Relaxed structures: PdGeBi

Films of PdGeBi with (100) faces were cut to different thicknesses. Each has the bulk's composition, and bare surfaces. Indices refer to the conventional cell of the ordered crystal (C2/m). The in-plane lattice was held at the bulk's, and all atoms relaxed.

PdGeBi (C2/m), relaxed in PBEsol:
{"group": "C2/m", "cell": {"a": 8.84, "b": 3.951, "c": 7.563, "beta": 97.26}, "sites": [["Bi", "4i", 0.1292, 0, 0.864], ["Ge", "4i", 0.1323, 0.5, 0.452], ["Pd", "4i", 0.1859, 0, 0.2625]]}

The (100) surface of PdGeBi (C2/m), 4.4 Å film, relaxed in r2SCAN:
6
Lattice="4.003 0 0 0 7.7008 0 0 0 15.1098" pbc="T T F"
Bi 0 6.845 6.39
Ge 2.002 3.033 6.791
Pd 0 1.747 7.423
Pd 2.002 5.388 7.686
Ge 0 4.102 8.319
Bi 2.002 0.29 8.72

The (100) surface of PdGeBi (C2/m), 4.4 Å film, relaxed in PBEsol:
6
Lattice="3.9515 0 0 0 7.5628 0 0 0 15.1098" pbc="T T F"
Bi 0 6.729 6.344
Ge 1.976 2.961 6.788
Pd 0 1.698 7.454
Pd 1.976 5.309 7.656
Ge 0 4.046 8.322
Bi 1.976 0.278 8.766

The (100) surface of PdGeBi (C2/m), 8.8 Å film, relaxed in r2SCAN:
12
Lattice="4.003 0 0 0 7.7008 0 0 0 19.4895" pbc="T T F"
Ge 2.002 3.254 6.633
Bi 0 6.64 6.568
Pd 0 1.8 7.041
Pd 2.002 5.287 8.099
Bi 2.002 0.532 8.503
Ge 0 3.799 8.574
Ge 0 2.77 10.915
Bi 2.002 6.037 10.986
Pd 2.002 1.282 11.391
Pd 0 4.769 12.448
Ge 2.002 3.315 12.856
Bi 0 7.63 12.921

The (100) surface of PdGeBi (C2/m), 8.8 Å film, relaxed in PBEsol:
12
Lattice="3.9515 0 0 0 7.5628 0 0 0 19.4895" pbc="T T F"
Bi 0 6.514 6.537
Ge 1.976 3.235 6.611
Pd 0 1.778 7.013
Pd 1.976 5.239 8.115
Bi 1.976 0.569 8.537
Ge 0 3.751 8.586
Ge 0 2.7 10.903
Bi 1.976 5.883 10.952
Pd 1.976 1.213 11.375
Pd 0 4.674 12.476
Ge 1.976 3.216 12.879
Bi 0 7.5 12.953

The (100) surface of PdGeBi (C2/m), 13.1 Å film, relaxed in r2SCAN:
18
Lattice="4.003 0 0 0 7.7008 0 0 0 23.8692" pbc="T T F"
Bi 0 6.671 6.587
Ge 2.002 3.284 6.687
Pd 0 1.837 7.093
Pd 2.002 5.341 8.123
Bi 2.002 0.551 8.545
Ge 0 3.862 8.604
Ge 0 2.789 10.931
Bi 2.002 5.955 10.997
Pd 2.002 1.285 11.326
Pd 0 4.718 12.543
Bi 0 0.048 12.872
Ge 2.002 3.214 12.938
Ge 2.002 2.141 15.265
Bi 0 5.452 15.324
Pd 0 0.662 15.747
Pd 2.002 4.166 16.776
Ge 0 2.719 17.182
Bi 2.002 7.033 17.282

The (100) surface of PdGeBi (C2/m), 13.1 Å film, relaxed in PBEsol:
18
Lattice="3.9515 0 0 0 7.5628 0 0 0 23.8692" pbc="T T F"
Bi 0 6.554 6.531
Ge 1.976 3.266 6.627
Pd 0 1.816 7.059
Pd 1.976 5.295 8.121
Bi 1.976 0.589 8.569
Ge 0 3.823 8.591
Ge 0 2.74 10.897
Bi 1.976 5.832 10.94
Pd 1.976 1.248 11.335
Pd 0 4.648 12.535
Bi 0 0.063 12.929
Ge 1.976 3.156 12.972
Ge 1.976 2.073 15.278
Bi 0 5.306 15.3
Pd 0 0.6 15.748
Pd 1.976 4.079 16.811
Ge 0 2.629 17.242
Bi 1.976 6.904 17.338

The (100) surface of PdGeBi (C2/m), 17.5 Å film, relaxed in r2SCAN:
24
Lattice="4.003 0 0 0 7.7008 0 0 0 28.2489" pbc="T T F"
Bi 0 6.687 6.585
Ge 2.002 3.284 6.678
Pd 0 1.843 7.104
Pd 2.002 5.35 8.112
Bi 2.002 0.561 8.569
Ge 0 3.881 8.596
Ge 0 2.814 10.931
Bi 2.002 5.96 10.985
Pd 2.002 1.314 11.365
Pd 0 4.752 12.545
Bi 0 0.055 12.919
Ge 2.002 3.263 12.966
Ge 2.002 2.174 15.283
Bi 0 5.383 15.33
Pd 0 0.685 15.703
Pd 2.002 4.123 16.884
Ge 0 2.623 17.318
Bi 2.002 7.178 17.264
Ge 0 1.556 19.653
Bi 2.002 4.876 19.68
Pd 2.002 0.087 20.137
Pd 0 3.595 21.145
Ge 2.002 2.154 21.571
Bi 0 6.451 21.664

The (100) surface of PdGeBi (C2/m), 17.5 Å film, relaxed in PBEsol:
24
Lattice="3.9515 0 0 0 7.5628 0 0 0 28.2489" pbc="T T F"
Bi 0 6.587 6.524
Ge 1.976 3.285 6.62
Pd 0 1.838 7.058
Pd 1.976 5.322 8.103
Bi 1.976 0.618 8.575
Ge 0 3.854 8.584
Ge 0 2.772 10.897
Bi 1.976 5.856 10.927
Pd 1.976 1.282 11.359
Pd 0 4.696 12.529
Bi 0 0.074 12.955
Ge 1.976 3.215 12.977
Ge 1.976 2.124 15.272
Bi 0 5.266 15.294
Pd 0 0.644 15.719
Pd 1.976 4.057 16.89
Bi 1.976 7.046 17.322
Ge 0 2.568 17.351
Ge 0 1.486 19.665
Bi 1.976 4.722 19.673
Pd 1.976 0.018 20.146
Pd 0 3.502 21.191
Ge 1.976 2.054 21.629
Bi 0 6.316 21.725
